Relaxed structures: AgPbAsS3

In AgPbAsS3, one S atom in 12 (3-fold site) was replaced by P, Cl or I. All runs used one cell of 24 atoms, in which the atoms and the lattice relaxed.

AgPbAsS3 (P21/c), relaxed in r2SCAN (our DFT code):
{"group": "P2_1/c", "cell": {"a": 6.046, "b": 12.677, "c": 7.413, "beta": 90.13}, "sites": [["Ag", "4e", 0.1934, 0.2368, 0.391], ["As", "4e", 0.2723, 0.5938, 0.8487], ["Pb", "4e", 0.2588, 0.5877, 0.3392], ["S", "4e", 0.0964, 0.1277, 0.6556], ["S", "4e", 0.2787, 0.0495, 0.1633], ["S", "4e", 0.3806, 0.7159, 0.6432]]}

AgPbAsS3 (P21/c), relaxed in PBEsol (our DFT code):
{"group": "P2_1/c", "cell": {"a": 5.934, "b": 12.465, "c": 7.259, "beta": 91.09}, "sites": [["Ag", "4e", 0.2006, 0.2319, 0.3814], ["As", "4e", 0.2812, 0.5949, 0.8525], ["Pb", "4e", 0.2425, 0.5861, 0.3333], ["S", "4e", 0.0971, 0.1289, 0.652], ["S", "4e", 0.2814, 0.0509, 0.1614], ["S", "4e", 0.3803, 0.7186, 0.6384]]}

AgPbAsS3 (P21/c), relaxed in SG4 (VASP):
{"group": "P2_1/c", "cell": {"a": 5.935, "b": 12.435, "c": 7.15, "beta": 91.31}, "sites": [["Ag", "4e", 0.1852, 0.2356, 0.3853], ["As", "4e", 0.2943, 0.592, 0.8595], ["Pb", "4e", 0.2354, 0.5905, 0.3387], ["S", "4e", 0.0841, 0.1259, 0.6514], ["S", "4e", 0.2928, 0.0523, 0.1638], ["S", "4e", 0.3945, 0.7177, 0.6456]]}

AgPbAsS3 (P21/c), relaxed in r2SCAN+rVV10 (our DFT code):
{"group": "P2_1/c", "cell": {"a": 5.984, "b": 12.609, "c": 7.286, "beta": 91.31}, "sites": [["Ag", "4e", 0.1892, 0.2374, 0.3894], ["As", "4e", 0.2827, 0.5915, 0.8534], ["Pb", "4e", 0.2482, 0.5891, 0.3367], ["S", "4e", 0.0907, 0.1254, 0.6522], ["S", "4e", 0.2839, 0.051, 0.1621], ["S", "4e", 0.3846, 0.7153, 0.6458]]}

P substituting for S (3-fold site) in AgPbAsS3 (P21/c), 1 in 12, relaxed in r2SCAN (our DFT code):
24
Lattice="-5.9218 -0.0258 -0.1304 -0.0001 0.0065 -7.5274 -0.0544 -12.7915 0.0092" pbc="T T T"
S -3.924 -9.998 -6.677
Ag -1.385 -9.436 -6.71
As -1.492 -5.188 -6.356
P -5.116 -4.793 -6.441
S -4.319 -0.596 -6.393
Pb -1.489 -1.028 -6.335
Pb -4.504 -7.361 -5.173
As -4.466 -11.515 -5.083
S -1.679 -7.011 -4.977
S -0.787 -11.136 -4.928
S -2.024 -3.589 -4.813
Ag -4.788 -3.204 -4.652
Ag -1.364 -9.703 -2.98
S -3.925 -9.218 -2.829
S -4.537 -5.815 -2.737
S -5.08 -1.726 -2.676
As -1.384 -1.236 -2.582
Pb -1.643 -5.376 -2.527
Pb -4.329 -11.741 -1.346
As -4.509 -7.65 -1.329
S -1.459 -12.189 -1.203
S -0.813 -8.035 -1.149
S -2.048 -2.78 -1.065
Ag -4.651 -3.406 -0.822

P substituting for S (3-fold site) in AgPbAsS3 (P21/c), 1 in 12, relaxed in PBEsol (our DFT code):
24
Lattice="-5.8388 -0.0062 -0.0745 0.0675 0.0174 -7.3694 -0.0131 -12.4977 0.0282" pbc="T T T"
S -3.733 -9.697 -6.504
Ag -1.261 -9.151 -6.483
As -1.512 -5.079 -6.272
P -5.038 -4.71 -6.318
Pb -1.294 -1.004 -6.158
S -4.12 -0.58 -6.201
Pb -4.496 -7.234 -4.991
As -4.23 -11.199 -4.869
S -1.691 -6.878 -4.86
S -0.652 -10.844 -4.771
S -2.025 -3.472 -4.71
Ag -4.669 -3.134 -4.557
Ag -1.273 -9.523 -2.802
S -3.765 -9.002 -2.704
S -4.401 -5.603 -2.634
S -5.023 -1.687 -2.624
As -1.412 -1.17 -2.573
Pb -1.522 -5.22 -2.446
Pb -4.231 -11.508 -1.275
As -4.323 -7.416 -1.183
S -1.347 -11.846 -1.138
S -0.721 -7.831 -1.065
S -2.077 -2.699 -1.028
Ag -4.597 -3.35 -0.822

P substituting for S (3-fold site) in AgPbAsS3 (P21/c), 1 in 12, relaxed in r2SCAN+rVV10 (our DFT code):
24
Lattice="-5.8898 -0.0253 -0.0142 0.1434 0.0092 -7.3344 -0.0538 -12.6834 0.0146" pbc="T T T"
Ag -1.103 -9.367 -6.492
S -3.633 -9.932 -6.343
As -1.52 -5.202 -6.233
P -5.115 -4.8 -6.221
Pb -1.281 -1.086 -6.159
S -4.076 -0.62 -6.136
Pb -4.458 -7.38 -4.937
As -4.181 -11.474 -4.778
S -1.661 -6.986 -4.821
S -0.537 -11.085 -4.74
S -2.066 -3.582 -4.714
Ag -4.761 -3.179 -4.468
Ag -1.152 -9.614 -2.847
S -3.705 -9.103 -2.623
S -4.349 -5.73 -2.558
S -5.173 -1.657 -2.552
As -1.513 -1.162 -2.584
Pb -1.51 -5.257 -2.419
S -1.561 -12.049 -1.161
Pb -4.378 -11.595 -1.22
S -0.625 -7.923 -1.053
As -4.283 -7.526 -1.126
S -2.188 -2.714 -1.079
Ag -4.774 -3.37 -0.743

Cl substituting for S (3-fold site) in AgPbAsS3 (P21/c), 1 in 12, spin-polarized, relaxed in r2SCAN (our DFT code):
24
Lattice="-6.3593 -0.1384 -0.1641 -0.0471 -0.0836 -7.525 -0.2983 -12.1384 -0.137" pbc="T T T"
Ag -1.774 -9.154 -6.712
S -4.317 -9.475 -6.638
Cl -5.792 -4.267 -6.647
S -4.38 -0.758 -6.452
Pb -1.611 -1.453 -6.418
As -2.506 -5.459 -6.222
Pb -5.026 -6.898 -5.273
As -4.921 -11.129 -5.181
S -0.815 -10.837 -5.118
S -1.488 -7.004 -5.003
S -2.54 -3.738 -4.802
Ag -4.919 -2.738 -4.653
Ag -1.389 -9.542 -3.107
S -4.119 -8.493 -2.944
S -5.508 -5.368 -2.761
S -5.752 -1.443 -2.72
As -1.638 -1.203 -2.672
Pb -1.929 -5.525 -2.511
S -2.207 -11.56 -1.433
Pb -4.95 -10.996 -1.422
As -5.129 -7.197 -1.421
S -0.858 -7.967 -1.262
Ag -4.682 -3.263 -1.349
S -2.206 -2.856 -1.193

Cl substituting for S (3-fold site) in AgPbAsS3 (P21/c), 1 in 12, spin-polarized, relaxed in PBEsol (our DFT code):
24
Lattice="-6.1758 -0.1336 -0.1385 -0.0183 -0.0879 -7.4078 -0.2834 -11.9703 -0.1426" pbc="T T T"
Ag -1.721 -9.006 -6.584
S -4.201 -9.323 -6.532
Cl -5.598 -4.194 -6.547
Pb -1.451 -1.379 -6.288
S -4.262 -0.763 -6.35
As -2.347 -5.309 -6.171
Pb -4.813 -6.786 -5.205
As -4.764 -10.983 -5.049
S -0.855 -10.69 -4.995
S -1.417 -6.915 -4.933
S -2.4 -3.636 -4.672
Ag -4.722 -2.677 -4.598
Ag -1.505 -9.396 -3.039
S -3.987 -8.491 -2.975
S -5.251 -5.312 -2.693
S -5.536 -1.414 -2.683
As -1.62 -1.185 -2.641
Pb -1.87 -5.447 -2.451
S -2.164 -11.395 -1.368
Pb -4.955 -10.85 -1.401
As -4.868 -7.162 -1.372
Ag -4.517 -3.24 -1.359
S -0.806 -7.895 -1.219
S -2.1 -2.851 -1.141

Cl substituting for S (3-fold site) in AgPbAsS3 (P21/c), 1 in 12, spin-polarized, relaxed in r2SCAN+rVV10 (our DFT code):
24
Lattice="-6.2236 -0.1351 -0.1093 0.0164 -0.0691 -7.4417 -0.2858 -12.1043 -0.1101" pbc="T T T"
Ag -1.653 -9.128 -6.62
Cl -5.63 -4.282 -6.558
S -4.182 -9.461 -6.49
S -4.263 -0.767 -6.357
Pb -1.464 -1.392 -6.295
As -2.383 -5.418 -6.16
Pb -4.861 -6.892 -5.187
As -4.752 -11.121 -5.031
S -0.786 -10.808 -4.992
S -1.428 -6.985 -4.916
S -2.409 -3.708 -4.719
Ag -4.79 -2.767 -4.568
Ag -1.432 -9.457 -3.041
S -4.023 -8.528 -2.899
S -5.302 -5.348 -2.685
S -5.592 -1.416 -2.677
As -1.618 -1.161 -2.637
Pb -1.868 -5.454 -2.444
Pb -4.922 -10.967 -1.354
S -2.149 -11.51 -1.335
As -4.928 -7.181 -1.345
Ag -4.57 -3.219 -1.271
S -0.806 -7.905 -1.196
S -2.106 -2.827 -1.157

I substituting for S (3-fold site) in AgPbAsS3 (P21/c), 1 in 12, relaxed in r2SCAN (our DFT code):
24
Lattice="-6.1011 -0.0394 -0.0516 0.0974 -0.0066 -7.6997 -0.0829 -12.5356 -0.0112" pbc="T T T"
Ag -1.174 -9.238 -6.741
I -5.075 -4.742 -6.692
S -3.738 -9.892 -6.642
S -4.536 -0.686 -6.576
As -2.004 -5.013 -6.366
Pb -1.446 -0.804 -6.382
As -4.369 -11.482 -5.15
Pb -4.753 -7.705 -5.107
S -2.017 -6.911 -5.146
S -0.563 -10.906 -4.97
S -2 -3.498 -4.717
Ag -4.394 -2.561 -4.653
Ag -1.261 -9.715 -2.924
S -3.836 -9.011 -2.807
S -4.945 -5.709 -2.817
S -5.384 -1.358 -2.683
Pb -1.715 -5.42 -2.603
As -1.567 -1.202 -2.552
Ag -4.383 -3.439 -1.66
Pb -4.743 -11.437 -1.253
As -4.604 -7.448 -1.341
S -1.882 -11.919 -1.189
S -0.675 -8.054 -1.126
S -1.974 -2.828 -1.051

I substituting for S (3-fold site) in AgPbAsS3 (P21/c), 1 in 12, relaxed in PBEsol (our DFT code):
24
Lattice="-6.0068 -0.0301 -0.0407 0.1081 -0.0133 -7.5153 -0.064 -12.3147 -0.0217" pbc="T T T"
I -4.973 -4.678 -6.554
S -3.627 -9.7 -6.503
Ag -1.167 -9.036 -6.524
S -4.504 -0.697 -6.433
As -1.949 -4.933 -6.272
Pb -1.46 -0.834 -6.233
As -4.261 -11.29 -4.988
Pb -4.775 -7.588 -4.986
S -1.987 -6.823 -5.022
S -0.527 -10.689 -4.814
S -1.941 -3.406 -4.612
Ag -4.288 -2.513 -4.577
Ag -1.195 -9.541 -2.783
S -4.835 -5.587 -2.763
S -3.684 -8.866 -2.749
S -5.278 -1.312 -2.648
Pb -1.675 -5.398 -2.506
As -1.568 -1.196 -2.54
Ag -4.276 -3.367 -1.686
As -4.4 -7.289 -1.26
S -1.892 -11.683 -1.201
Pb -4.753 -11.169 -1.248
S -0.599 -7.898 -1.047
S -1.94 -2.805 -0.984

I substituting for S (3-fold site) in AgPbAsS3 (P21/c), 1 in 12, relaxed in SG4 (VASP):
24
Lattice="-5.9744 -0.0252 -0.0096 0.1459 -0.0111 -7.41 -0.0533 -12.3439 -0.0173" pbc="T T T"
Ag -1.077 -9.168 -6.475
S -3.543 -9.741 -6.36
I -4.953 -4.696 -6.438
S -4.447 -0.689 -6.339
As -1.947 -4.956 -6.196
Pb -1.425 -0.852 -6.134
As -4.161 -11.346 -4.859
Pb -4.742 -7.622 -4.897
S -1.959 -6.841 -4.944
S -0.458 -10.748 -4.706
S -1.918 -3.422 -4.539
Ag -4.263 -2.524 -4.501
Ag -1.13 -9.469 -2.77
S -3.618 -8.859 -2.664
S -4.772 -5.598 -2.708
S -5.255 -1.296 -2.589
Pb -1.656 -5.402 -2.454
As -1.576 -1.178 -2.516
Ag -4.266 -3.361 -1.629
S -1.884 -11.695 -1.176
Pb -4.746 -11.161 -1.211
As -4.314 -7.269 -1.186
S -0.55 -7.877 -0.994
S -1.922 -2.79 -0.956

I substituting for S (3-fold site) in AgPbAsS3 (P21/c), 1 in 12, relaxed in r2SCAN+rVV10 (our DFT code):
24
Lattice="-6.0407 -0.0394 0.0151 0.179 -0.0097 -7.5115 -0.0821 -12.5222 -0.015" pbc="T T T"
Ag -1.072 -9.267 -6.566
I -5.012 -4.753 -6.499
S -3.597 -9.9 -6.426
S -4.404 -0.695 -6.393
As -1.968 -5.037 -6.234
Pb -1.353 -0.859 -6.193
Pb -4.71 -7.728 -4.96
S -1.963 -6.917 -4.992
As -4.207 -11.506 -4.942
S -0.458 -10.922 -4.808
S -1.943 -3.507 -4.595
Ag -4.355 -2.614 -4.513
Ag -1.168 -9.657 -2.834
S -3.717 -8.98 -2.678
S -4.835 -5.697 -2.719
S -5.34 -1.338 -2.599
Pb -1.658 -5.425 -2.485
As -1.583 -1.172 -2.509
Ag -4.362 -3.409 -1.571
Pb -4.733 -11.388 -1.21
As -4.454 -7.405 -1.219
S -1.878 -11.883 -1.148
S -0.6 -7.999 -1.053
S -1.952 -2.797 -0.99
